Relaxed structures: SrO

In SrO, one O atom in 16 was replaced by H, Si or Se. All runs used one cell of 32 atoms, in which the atoms and the lattice relaxed.

H substituting for O in SrO (Fm-3m), 1 in 16, relaxed in r2SCAN (VASP):
{"group": "Im-3m", "cell": {"a": 10.349}, "sites": [["H", "2a", 0, 0, 0], ["O", "6b", 0, 0, 0.5], ["O", "24h", 0, 0.2488, 0.2488], ["Sr", "8c", 0.25, 0.25, 0.25], ["Sr", "12d", 0, 0.25, 0.5], ["Sr", "12e", 0, 0, 0.2593]]}

H substituting for O in SrO (Fm-3m), 1 in 16, relaxed in PBEsol (VASP):
{"group": "Im-3m", "cell": {"a": 10.275}, "sites": [["H", "2a", 0, 0, 0], ["O", "6b", 0, 0, 0.5], ["O", "24h", 0, 0.2487, 0.2487], ["Sr", "8c", 0.25, 0.25, 0.25], ["Sr", "12d", 0, 0.25, 0.5], ["Sr", "12e", 0, 0, 0.2591]]}

Si substituting for O in SrO (Fm-3m), 1 in 16, spin-polarized, relaxed in r2SCAN (VASP):
{"group": "Im-3m", "cell": {"a": 10.524}, "sites": [["O", "6b", 0, 0, 0.5], ["O", "24h", 0, 0.2548, 0.2548], ["Si", "2a", 0, 0, 0], ["Sr", "8c", 0.25, 0.25, 0.25], ["Sr", "12d", 0, 0.25, 0.5], ["Sr", "12e", 0, 0, 0.271]]}

Si substituting for O in SrO (Fm-3m), 1 in 16, spin-polarized, relaxed in PBEsol (VASP):
{"group": "Im-3m", "cell": {"a": 10.444}, "sites": [["O", "6b", 0, 0, 0.5], ["O", "24h", 0, 0.2546, 0.2546], ["Si", "2a", 0, 0, 0], ["Sr", "8c", 0.25, 0.25, 0.25], ["Sr", "12d", 0, 0.25, 0.5], ["Sr", "12e", 0, 0, 0.2707]]}

Se substituting for O in SrO (Fm-3m), 1 in 16, relaxed in r2SCAN (VASP):
{"group": "Im-3m", "cell": {"a": 10.509}, "sites": [["O", "6b", 0, 0, 0.5], ["O", "24h", 0, 0.2541, 0.2541], ["Se", "2a", 0, 0, 0], ["Sr", "8c", 0.25, 0.25, 0.25], ["Sr", "12d", 0, 0.25, 0.5], ["Sr", "12e", 0, 0, 0.2693]]}

Se substituting for O in SrO (Fm-3m), 1 in 16, relaxed in PBEsol (VASP):
{"group": "Im-3m", "cell": {"a": 10.433}, "sites": [["O", "6b", 0, 0, 0.5], ["O", "24h", 0, 0.254, 0.254], ["Se", "2a", 0, 0, 0], ["Sr", "8c", 0.25, 0.25, 0.25], ["Sr", "12d", 0, 0.25, 0.5], ["Sr", "12e", 0, 0, 0.2691]]}

Se substituting for O in SrO (Fm-3m), 1 in 16, relaxed in SG4 (VASP):
{"group": "Im-3m", "cell": {"a": 10.444}, "sites": [["O", "6b", 0, 0, 0.5], ["O", "24h", 0, 0.254, 0.254], ["Se", "2a", 0, 0, 0], ["Sr", "8c", 0.25, 0.25, 0.25], ["Sr", "12d", 0, 0.25, 0.5], ["Sr", "12e", 0, 0, 0.2691]]}
